Relaxed structures: Tl2PdCl3Br

In Tl2PdCl3Br, a fraction x of the Tl atoms was replaced by K. Every composition used one cell of 7 atoms with 2 of these sites, and the atoms and the lattice relaxed.

Tl2PdCl3Br (Amm2), relaxed in HSE06 (our DFT code):
{"group": "Amm2", "cell": {"a": 4.333, "b": 10.546, "c": 10.205}, "sites": [["Br", "2b", 0.5, 0, 0.4885], ["Cl", "2b", 0.5, 0, 0.0225], ["Cl", "4e", 0.5, 0.2188, 0.2496], ["Pd", "2b", 0.5, 0, 0.2499], ["Tl", "4d", 0, 0.2428, 0.9994]]}

Tl2PdCl3Br (Amm2), relaxed in rVV10 (VASP):
{"group": "Amm2", "cell": {"a": 4.248, "b": 10.407, "c": 9.911}, "sites": [["Br", "2b", 0.5, 0, 0.5013], ["Cl", "2b", 0.5, 0, 0.0111], ["Cl", "4e", 0.5, 0.2259, 0.2498], ["Pd", "2b", 0.5, 0, 0.2503], ["Tl", "4d", 0, 0.241, 0.9982]]}

Tl2PdCl3Br (Amm2), relaxed in vdW-DF3-opt2 (Quantum ESPRESSO):
{"group": "Amm2", "cell": {"a": 4.229, "b": 10.32, "c": 9.827}, "sites": [["Br", "2b", 0.5, 0, 0.5], ["Cl", "2b", 0.5, 0, 0.0121], ["Cl", "4e", 0.5, 0.225, 0.2497], ["Pd", "2b", 0.5, 0, 0.2502], ["Tl", "4d", 0, 0.2415, 0.9985]]}

Tl2PdCl3Br (Amm2), relaxed in r2SCAN+SOC (our DFT code):
{"group": "Amm2", "cell": {"a": 4.216, "b": 10.443, "c": 10.058}, "sites": [["Br", "2b", 0.5, 0, 0.493], ["Cl", "2b", 0.5, 0, 0.0181], ["Cl", "4e", 0.5, 0.2219, 0.2495], ["Pd", "2b", 0.5, 0, 0.2499], ["Tl", "4d", 0, 0.2421, 0.9994]]}

Tl2PdCl3Br (Amm2), relaxed in LC-ωPBE+SOC (our DFT code):
{"group": "Amm2", "cell": {"a": 4.257, "b": 10.507, "c": 10.181}, "sites": [["Br", "2b", 0.5, 0, 0.4875], ["Cl", "2b", 0.5, 0, 0.0232], ["Cl", "4e", 0.5, 0.2186, 0.2495], ["Pd", "2b", 0.5, 0, 0.2499], ["Tl", "4d", 0, 0.2432, 0.9996]]}

Tl2PdCl3Br (Amm2), relaxed in vdW-DF-cx (SIESTA):
{"group": "Amm2", "cell": {"a": 4.235, "b": 10.295, "c": 9.728}, "sites": [["Br", "2b", 0.5, 0, 0.5031], ["Cl", "2b", 0.5, 0, 0.0095], ["Cl", "4e", 0.5, 0.2255, 0.2497], ["Pd", "2b", 0.5, 0, 0.2504], ["Tl", "4d", 0, 0.2412, 0.9982]]}

KTlPdCl3Br (Pm), relaxed in PBEsol (our DFT code):
{"group": "Pm", "cell": {"a": 7.074, "b": 4.158, "c": 7.152, "beta": 92.46}, "sites": [["Br", "1b", 0.5053, 0.5, 0.5036], ["Cl", "1b", 0.5243, 0.5, 0.9694], ["Cl", "1b", 0.9774, 0.5, 0.5298], ["Cl", "1b", 0.9856, 0.5, 0.9831], ["K", "1a", 0.2402, 0, 0.7621], ["Pd", "1b", 0.7508, 0.5, 0.7492], ["Tl", "1a", 0.7577, 0, 0.2439]]}

KTlPdCl3Br (Pm), relaxed in r2SCAN (our DFT code):
{"group": "Pm", "cell": {"a": 7.163, "b": 4.18, "c": 7.285, "beta": 92.65}, "sites": [["Br", "1b", 0.5042, 0.5, 0.5057], ["Cl", "1b", 0.5244, 0.5, 0.9675], ["Cl", "1b", 0.9766, 0.5, 0.5321], ["Cl", "1b", 0.9864, 0.5, 0.9813], ["K", "1a", 0.2405, 0, 0.7621], ["Pd", "1b", 0.7503, 0.5, 0.7492], ["Tl", "1a", 0.7588, 0, 0.2433]]}

KTlPdCl3Br (Pm), relaxed in rVV10 (VASP):
{"group": "Pm", "cell": {"a": 7.079, "b": 4.157, "c": 7.249, "beta": 93.39}, "sites": [["Br", "1b", 0.495, 0.5, 0.4983], ["Cl", "1b", 0.5188, 0.5, 0.9695], ["Cl", "1b", 0.9817, 0.5, 0.5302], ["Cl", "1b", 0.9946, 0.5, 0.9879], ["K", "1a", 0.2401, 0, 0.7635], ["Pd", "1b", 0.75, 0.5, 0.7492], ["Tl", "1a", 0.7609, 0, 0.2427]]}

KTlPdCl3Br (Pm), relaxed in vdW-DF3-opt2 (Quantum ESPRESSO):
{"group": "Pm", "cell": {"a": 7.028, "b": 4.137, "c": 7.188, "beta": 93.31}, "sites": [["Br", "1b", 0.4969, 0.5, 0.4997], ["Cl", "1b", 0.5201, 0.5, 0.9693], ["Cl", "1b", 0.9805, 0.5, 0.5305], ["Cl", "1b", 0.9931, 0.5, 0.9867], ["K", "1a", 0.2404, 0, 0.7625], ["Pd", "1b", 0.7501, 0.5, 0.7493], ["Tl", "1a", 0.7601, 0, 0.2432]]}

KTlPdCl3Br (Pm), relaxed in r2SCAN+SOC (our DFT code):
{"group": "Pm", "cell": {"a": 7.163, "b": 4.174, "c": 7.276, "beta": 92.64}, "sites": [["Br", "1b", 0.5046, 0.5, 0.5051], ["Cl", "1b", 0.5244, 0.5, 0.9675], ["Cl", "1b", 0.9769, 0.5, 0.532], ["Cl", "1b", 0.9862, 0.5, 0.9818], ["K", "1a", 0.2403, 0, 0.7621], ["Pd", "1b", 0.7505, 0.5, 0.7492], ["Tl", "1a", 0.7583, 0, 0.2435]]}

KTlPdCl3Br (Pm), relaxed in LC-ωPBE+SOC (our DFT code):
{"group": "Pm", "cell": {"a": 7.227, "b": 4.219, "c": 7.333, "beta": 92.26}, "sites": [["Br", "1b", 0.5103, 0.5, 0.5103], ["Cl", "1b", 0.5278, 0.5, 0.9645], ["Cl", "1b", 0.9735, 0.5, 0.5347], ["Cl", "1b", 0.9809, 0.5, 0.9768], ["K", "1a", 0.2411, 0, 0.7611], ["Pd", "1b", 0.7505, 0.5, 0.7492], ["Tl", "1a", 0.757, 0, 0.2446]]}

KTlPdCl3Br (Pm), relaxed in vdW-DF-cx (SIESTA):
{"group": "Pm", "cell": {"a": 7.026, "b": 4.18, "c": 7.136, "beta": 93.82}, "sites": [["Br", "1b", 0.4955, 0.5, 0.4957], ["Cl", "1b", 0.5214, 0.5, 0.9704], ["Cl", "1b", 0.9792, 0.5, 0.5297], ["Cl", "1b", 0.9939, 0.5, 0.9902], ["K", "1a", 0.2408, 0, 0.7628], ["Pd", "1b", 0.7499, 0.5, 0.7493], ["Tl", "1a", 0.7606, 0, 0.2431]]}

K2PdCl3Br (Amm2), relaxed in HSE06 (our DFT code):
{"group": "Amm2", "cell": {"a": 4.22, "b": 10.48, "c": 9.979}, "sites": [["Br", "2b", 0.5, 0, 0.4938], ["Cl", "2b", 0.5, 0, 0.017], ["Cl", "4e", 0.5, 0.2204, 0.2501], ["K", "4d", 0, 0.2398, 0.9988], ["Pd", "2b", 0.5, 0, 0.2503]]}

K2PdCl3Br (Amm2), relaxed in r2SCAN (our DFT code):
{"group": "Amm2", "cell": {"a": 4.136, "b": 10.4, "c": 9.862}, "sites": [["Br", "2b", 0.5, 0, 0.4977], ["Cl", "2b", 0.5, 0, 0.0131], ["Cl", "4e", 0.5, 0.223, 0.25], ["K", "4d", 0, 0.2394, 0.9988], ["Pd", "2b", 0.5, 0, 0.2503]]}

K2PdCl3Br (Amm2), relaxed in vdW-DF3-opt2 (Quantum ESPRESSO):
{"group": "Amm2", "cell": {"a": 4.063, "b": 10.279, "c": 9.647}, "sites": [["Br", "2b", 0.5, 0, 0.5043], ["Cl", "2b", 0.5, 0, 0.0069], ["Cl", "4e", 0.5, 0.2262, 0.2501], ["K", "4d", 0, 0.2391, 0.9986], ["Pd", "2b", 0.5, 0, 0.2503]]}

K2PdCl3Br (Amm2), relaxed in r2SCAN+SOC (our DFT code):
{"group": "Amm2", "cell": {"a": 4.134, "b": 10.398, "c": 9.863}, "sites": [["Br", "2b", 0.5, 0, 0.4977], ["Cl", "2b", 0.5, 0, 0.0131], ["Cl", "4e", 0.5, 0.2231, 0.25], ["K", "4d", 0, 0.2394, 0.9988], ["Pd", "2b", 0.5, 0, 0.2503]]}

K2PdCl3Br (Amm2), relaxed in LC-ωPBE+SOC (our DFT code):
{"group": "Amm2", "cell": {"a": 4.183, "b": 10.453, "c": 9.985}, "sites": [["Br", "2b", 0.5, 0, 0.492], ["Cl", "2b", 0.5, 0, 0.0186], ["Cl", "4e", 0.5, 0.2198, 0.2501], ["K", "4d", 0, 0.2405, 0.9989], ["Pd", "2b", 0.5, 0, 0.2503]]}

K2PdCl3Br (Amm2), relaxed in vdW-DF-cx (SIESTA):
{"group": "Amm2", "cell": {"a": 4.128, "b": 10.336, "c": 9.618}, "sites": [["Br", "2b", 0.5, 0, 0.5058], ["Cl", "2b", 0.5, 0, 0.0061], ["Cl", "4e", 0.5, 0.2249, 0.25], ["K", "4d", 0, 0.2393, 0.9982], ["Pd", "2b", 0.5, 0, 0.2505]]}
